Relaxed structures: GaVC2

In GaVC2, every V atom was replaced by Nb or Ta. Each began in the structure of GaVC2, and the atoms and the lattice relaxed within its symmetry.

GaNbC2 (P63mc), relaxed in PBE (GPAW):
{"group": "P6_3mc", "cell": {"a": 3.434, "c": 10.872}, "sites": [["C", "2a", 0, 0, 0.4942], ["C", "2b", "1/3", "2/3", 0.2524], ["Ga", "2a", 0, 0, 0.1955], ["Nb", "2b", "1/3", "2/3", 0.4339]]}

GaTaC2 (P63mc), relaxed in PBE (GPAW):
{"group": "P6_3mc", "cell": {"a": 3.439, "c": 10.902}, "sites": [["C", "2a", 0, 0, 0.4941], ["C", "2b", "1/3", "2/3", 0.252], ["Ga", "2a", 0, 0, 0.1958], ["Ta", "2b", "1/3", "2/3", 0.4341]]}

GaTaC2 (P63mc), held on the lattice of GaVC2, relaxed in PBE (GPAW):
{"group": "P6_3mc", "cell": {"a": 3.314, "c": 10.528}, "sites": [["C", "2a", 0, 0, 0.4984], ["C", "2b", "1/3", "2/3", 0.2492], ["Ga", "2a", 0, 0, 0.1947], ["Ta", "2b", "1/3", "2/3", 0.4337]]}
